Monoclinic HfZr7Fe2Ni2As4 from first principles

This crystal was built from Zr4FeNiAs2 (Pm) by replacing 12.5% of the Zr by Hf in an ordered pattern.

Method
We optimised the atoms and lattice with plane-wave r2SCAN in our DFT code, keeping the symmetry. We then ran the hybrid HSE06 (our DFT code) on the result. For comparison we relaxed it with PBEsol (our DFT code).

Computing times, on virtual CPUs of a shared AMD EPYC server
Method | k-points | One run
r2SCAN (our DFT code) | 5×5×4 | 3.7 min on 1 CPU
r2SCAN (VASP) | 5×5×4 | not given
PBEsol (our DFT code) | 5×5×4 | 2.4 min on 1 CPU
r2SCAN+rVV10 (our DFT code) | 5×5×4 | 82 s on 2 CPUs
HSE06 (our DFT code) | 5×5×4 | 3.3 min on 8 CPUs
One run is the wall time to compute the 16-atom cell from scratch, at fixed geometry with those k-points, plus any analysis of its bands, orbitals and charges, which differs between methods.

The properties listed below are for a state with no moment on Fe or Ni. HSE06 tends to make a metal's bands too wide and its moments too large, so a GGA is often nearer to measurement. The density of states is a broadened average over interpolated bands, and can be 20% or more from the value at the Fermi level itself.

Structure
The crystal is monoclinic (Cm). Its primitive cell in fractional coordinates:
a, b, c = 6.498, 6.498, 7.662 Å; α, β, γ = 107.52°, 107.52°, 69.46°
Fe 0.764 0.764 0.1352
Fe 0.2635 0.2635 0.1349
Ni 0.1754 0.6766 0.7195
Ni 0.6766 0.1754 0.7195
As 0.272 0.272 0.6405
As 0.7715 0.7715 0.6406
As 0.1792 0.6811 0.2216
As 0.6811 0.1792 0.2216
Hf 0.9997 0.9997 0.9949
Zr 0.499 0.499 0.9963
Zr 0.99 0.99 0.5141
Zr 0.4898 0.4898 0.5125
Zr 0.9597 0.4579 0.3395
Zr 0.4579 0.9597 0.3395
Zr 0.4565 0.956 0.8786
Zr 0.956 0.4565 0.8786

Properties
Formation energy (eV/atom): r2SCAN gives −0.787, PBEsol gives −0.829
Volume per atom (Å³): r2SCAN gives 17.62, PBEsol gives 17.14
Density of states within 0.4 eV of E_F (states/eV per atom): r2SCAN gives 0.71, HSE06 gives 0.55, PBEsol gives 0.80

It has no band gap in r2SCAN, and the states at the Fermi level are mainly Zr d and Fe d. It has none in HSE06 either.

Stability
At 0 K, the machine-learned potential PET-OMat-S finds no imaginary vibration in a supercell of 64 atoms. Its r2SCAN energy of mixing from Zr4FeNiAs2 and Hf4FeNiAs2 in the Pm structure is −4 meV/atom.